Relaxed structures: Au5CuSn6

One point defect at a time was put into Au5CuSn6: Sn vacancy; Au vacancy (site 3 of 3); N interstitial. The perfect cell has 24 atoms. Its lattice was held, and the atoms relaxed.

Au5CuSn6 (R-3), relaxed in r2SCAN:
{"group": "R-3", "cell": {"a": 7.509, "c": 16.438}, "sites": [["Au", "3a", 0, 0, 0], ["Au", "6c", 0, 0, 0.1688], ["Au", "6c", 0, 0, 0.3392], ["Cu", "3b", 0, 0, 0.5], ["Sn", "18f", 0.0001, 0.328, 0.5808]]}

Au5CuSn6 (R-3), relaxed in PBEsol:
{"group": "R-3", "cell": {"a": 7.468, "c": 16.305}, "sites": [["Au", "3a", 0, 0, 0], ["Au", "6c", 0, 0, 0.1686], ["Au", "6c", 0, 0, 0.3388], ["Cu", "3b", 0, 0, 0.5], ["Sn", "18f", 0.0001, 0.6722, 0.5809]]}

A neutral Sn vacancy in Au5CuSn6 (R-3), 24-atom cell, relaxed in r2SCAN:
23
Lattice="-7.5087 0 0 3.7543 -6.5027 0 -3.7543 -2.1676 10.9589" pbc="T T T"
Au -3.795 -2.216 0.076
Sn 1.235 -6.545 1.329
Sn -2.541 -4.312 1.415
Sn -6.216 -2.172 1.478
Au -0.037 -4.425 2.711
Cu -3.691 -2.16 2.736
Au -3.821 -6.461 2.788
Sn -1.268 -6.621 4.119
Sn -5.015 -4.264 4.098
Sn -1.198 -2.185 4.13
Au -3.683 -2.196 5.385
Au 0.019 -4.384 5.494
Au -3.699 -6.56 5.627
Sn -6.199 -6.511 6.886
Sn -2.52 -4.369 6.89
Au -3.805 -2.138 8.142
Cu -3.801 -6.419 8.237
Au -7.524 -4.296 8.225
Sn -1.322 -6.528 9.513
Sn -5.027 -4.283 9.498
Sn -8.706 -2.104 9.51
Au -3.784 -6.418 10.868
Au -11.182 -2.18 10.94

A neutral Sn vacancy in Au5CuSn6 (R-3), 24-atom cell, relaxed in PBEsol:
23
Lattice="-7.4683 0 0 3.7341 -6.4677 0 -3.7341 -2.1559 10.8703" pbc="T T T"
Au -3.775 -2.2 0.069
Sn 1.229 -6.51 1.321
Sn -2.524 -4.284 1.404
Sn -6.181 -2.159 1.461
Au -0.026 -4.395 2.693
Cu -3.673 -2.15 2.715
Au -3.792 -6.427 2.761
Sn -1.257 -6.577 4.086
Sn -4.983 -4.249 4.082
Sn -1.201 -2.171 4.09
Au -3.671 -2.177 5.35
Au 0.008 -4.351 5.449
Au -3.686 -6.522 5.571
Sn -6.169 -6.473 6.828
Sn -2.509 -4.346 6.835
Au -3.783 -2.132 8.082
Cu -3.775 -6.393 8.166
Au -7.476 -4.279 8.156
Sn -1.316 -6.492 9.433
Sn -4.996 -4.269 9.427
Sn -8.66 -2.095 9.425
Au -3.765 -6.39 10.786
Au -11.127 -2.167 10.852

A neutral Au vacancy (site 3 of 3) in Au5CuSn6 (R-3), 24-atom cell, relaxed in r2SCAN:
{"group": "R-3", "cell": {"a": 7.509, "c": 32.877}, "sites": [["Au", "3b", 0, 0, 0.5], ["Au", "6c", 0, 0, 0.0789], ["Au", "6c", 0, 0, 0.1677], ["Au", "6c", 0, 0, 0.3299], ["Au", "6c", 0, 0, 0.4156], ["Cu", "6c", 0, 0, 0.2492], ["Sn", "18f", 0.0023, 0.3285, 0.7896], ["Sn", "18f", 0.0029, 0.34, 0.625]]}

A neutral Au vacancy (site 3 of 3) in Au5CuSn6 (R-3), 24-atom cell, relaxed in PBEsol:
{"group": "R-3", "cell": {"a": 7.468, "c": 32.611}, "sites": [["Au", "3b", 0, 0, 0.5], ["Au", "6c", 0, 0, 0.0794], ["Au", "6c", 0, 0, 0.1678], ["Au", "6c", 0, 0, 0.33], ["Au", "6c", 0, 0, 0.4155], ["Cu", "6c", 0, 0, 0.2494], ["Sn", "18f", 0.0021, 0.6736, 0.7897], ["Sn", "18f", 0.0032, 0.675, 0.9588]]}

A neutral N interstitial in Au5CuSn6 (R-3), 24-atom cell, relaxed in r2SCAN:
25
Lattice="-7.5087 0 0 3.7543 -6.5027 0 -3.7543 -2.1676 10.9589" pbc="T T T"
Sn -6.208 -2.13 1.336
Sn 1.179 -6.535 1.395
Sn -2.506 -4.255 1.431
Au -3.864 -6.433 2.612
Cu -3.798 -2.182 2.65
Au 0.024 -4.221 2.714
Sn -1.321 -6.521 3.859
Sn -1.297 -2.136 4.006
Sn -4.957 -4.24 4.062
Au -3.725 -1.986 5.279
Au -3.887 -6.505 5.42
Au 0.067 -4.539 5.408
Sn -2.277 -4.724 6.821
Sn -6.04 -1.825 6.82
Sn -6.231 -6.556 6.95
N -2.032 -6.518 7.981
Au -3.493 -2.561 8.016
Au -7.207 -4.03 8.091
Cu -4.007 -6.518 8.245
Sn -8.682 -2.165 9.533
Sn -4.931 -4.381 9.6
Sn -1.208 -6.523 9.874
Au -11.179 -2.196 10.816
Au -3.778 -6.546 10.91
Au -7.461 -4.321 10.932

A neutral N interstitial in Au5CuSn6 (R-3), 24-atom cell, relaxed in PBEsol:
25
Lattice="-7.4683 0 0 3.7341 -6.4677 0 -3.7341 -2.1559 10.8703" pbc="T T T"
Au -3.666 -2.132 0.002
Sn -6.152 -2.131 1.333
Sn 1.216 -6.489 1.375
Sn -2.469 -4.25 1.404
Au -3.792 -6.429 2.619
Cu -3.746 -2.168 2.64
Au 0.031 -4.241 2.681
Sn -1.292 -6.485 3.896
Sn -4.923 -4.222 4.006
Sn -1.278 -2.158 3.979
Au -3.694 -2.019 5.257
Au -3.936 -6.471 5.392
Au 0.075 -4.431 5.38
Sn -2.319 -4.645 6.728
Sn -6.061 -1.879 6.73
Sn -6.254 -6.504 6.919
N -2.048 -6.491 7.843
Au -3.52 -2.492 7.989
Cu -3.986 -6.482 8.147
Au -7.25 -4.06 8.075
Sn -4.904 -4.359 9.507
Sn -8.635 -2.129 9.48
Sn -1.137 -6.47 9.703
Au -3.697 -6.483 10.797
Au -11.12 -2.177 10.755
